Computed properties of Sn2Pt2S6TeSe (P1)

Sn2Pt2S6TeSe was built from TiPtS3Se (Cm; itself made from PtS2 by substitution) by replacing 50% of the Se by Te in an ordered pattern, then replacing Ti by Sn.

The DFT code relaxed the cell in r2SCAN+D3(BJ), with the DFT code's soft PAW datasets, plane waves to 500 eV, Gaussian smearing of 0.1 eV. That geometry also served for the hybrid HSE06+D3(BJ). A copy was also relaxed with rVV10.

Computing times, on virtual CPUs of a shared AMD EPYC server
Method | k-points | One run
r2SCAN+D3(BJ) | 6×6×5 | 3.6 min on 2 CPUs
rVV10 | 6×6×5 | 3.8 min on 1 CPU
r2SCAN | 6×6×5 | 2.4 min on 4 CPUs
HSE06+D3(BJ) | 6×6×5 | 2.2 min on 8 CPUs
One run is the wall time to compute the 12-atom cell from scratch, at fixed geometry with those k-points, plus any analysis of its bands, orbitals and charges, which differs between methods.

Spin-orbit coupling is left out of the properties listed below, though the crystal holds Pt and Te. The formation energy's elemental references include the S8 molecule.

Method | Band gap (eV) | Formation energy (eV/atom) | Volume per atom (Å³) | Harmonic-mean hole mass (m_e)
r2SCAN+D3(BJ) | 0.51 | −0.522 | 22.17 | 0.50
HSE06+D3(BJ) | 0.89 | n/a | n/a | 0.45
rVV10 | 0.00 | −0.449 | 22.73 | n/a

In r2SCAN+D3(BJ) the gap is indirect; the valence edge is mainly S p.

Triclinic, P1 (No. 1), with a = 6.634 Å, b = 6.895 Å, c = 7.349 Å, α = 107.4°, β = 103.9°, γ = 114.2°
S (0.972, 0.730, 0.150), (0.471, 0.230, 0.649), (0.534, 0.765, 0.346), (0.038, 0.269, 0.850), (0.941, 0.712, 0.673), (0.453, 0.207, 0.171)
Sn (0.504, 0.487, 0.005), (0.002, 0.994, 0.501)
Te (0.529, 0.811, 0.829)
Se (0.049, 0.295, 0.328)
Pt (0.005, 0.002, 0.001), (0.501, 0.498, 0.497)